Tetragonal WMoS6 from first principles

This crystal was modelled from WMoO6 (P4mm; itself made from WO3 by substitution) by replacing O by S.

Method
The geometry is from PBEsol (VASP, 520 eV cutoff) under symmetry constraints. Values from the machine-learned potential PET-OMAD-S follow a separate relaxation.

Computing times, on virtual CPUs of a shared server
Method | k-points | One run
PBEsol (VASP) | 6×6×8 | 4 min on 1 CPU
PET-OMAD-S | n/a | under 1 s on 1 CPU
One run is the wall time to compute the 8-atom cell from scratch, at fixed geometry with those k-points, plus any analysis of its bands, orbitals and charges, which differs between methods.

The cell's proportions changed by 24% as it relaxed. A machine-learned potential finds that this structure, once disturbed, distorts and gains at least 201 meV per atom. The density of states is a broadened average over interpolated bands, and can be 20% or more from the value at the Fermi level itself. In a related crystal, the density of states at E_F still moved on a denser k-mesh. The formation energy's elemental references include the S8 molecule.

Structure
{"space_group": "P4mm (No. 99)", "abc_angstrom": [6.295, 6.295, 5.835], "angles": [90, 90, 90], "sites": [["S", "1b", 0.5, 0.5, 0.5383], ["S", "1a", 0, 0, 0.4652], ["S", "4d", 0.2493, 0.2493, 0.9989], ["Mo", "1b", 0.5, 0.5, 0.8988], ["W", "1a", 0, 0, 0.102]]}

Stability
At 0 K, PET-OMAD-S finds it unstable, with imaginary vibration at the zone centre (down to 92i cm⁻¹).

Properties
Method | Formation energy (eV/atom) | Volume per atom (Å³) | Density of states at E_F (states/eV per atom)
PBEsol | −0.057 | 28.90 | 0.26
PET-OMAD-S | n/a | 28.37 | n/a

It has no band gap in PBEsol, and the states at the Fermi level are mainly S p and Mo d.